Relaxed structures: RuNiAl2

The amount of Pd in RuNiAl2 was varied, by putting it in place of one Ru atom in cells of 32 and 16 atoms. In each cell the atoms and the lattice relaxed.

Pd substituting for Ru in RuNiAl2 (P4/mmm), 12.5% Pd, relaxed in PBEsol (VASP):
{"group": "I4/mmm", "cell": {"a": 8.408, "c": 11.36}, "sites": [["Al", "16n", 0, 0.2501, 0.3752], ["Al", "16n", 0, 0.2554, 0.1286], ["Ni", "4d", 0, 0.5, 0.25], ["Ni", "4e", 0, 0, 0.2491], ["Ni", "8f", 0.25, 0.25, 0.25], ["Pd", "2a", 0, 0, 0], ["Ru", "2b", 0, 0, 0.5], ["Ru", "4c", 0, 0.5, 0], ["Ru", "8h", 0.2468, 0.2468, 0]]}

Pd substituting for Ru in RuNiAl2 (P4/mmm), 25% Pd, relaxed in PBEsol (VASP):
{"group": "I4/mmm", "cell": {"a": 5.948, "c": 11.377}, "sites": [["Al", "16m", 0.2443, 0.2443, 0.3718], ["Ni", "4d", 0, 0.5, 0.25], ["Ni", "4e", 0, 0, 0.2447], ["Pd", "2a", 0, 0, 0], ["Ru", "2b", 0, 0, 0.5], ["Ru", "4c", 0, 0.5, 0]]}
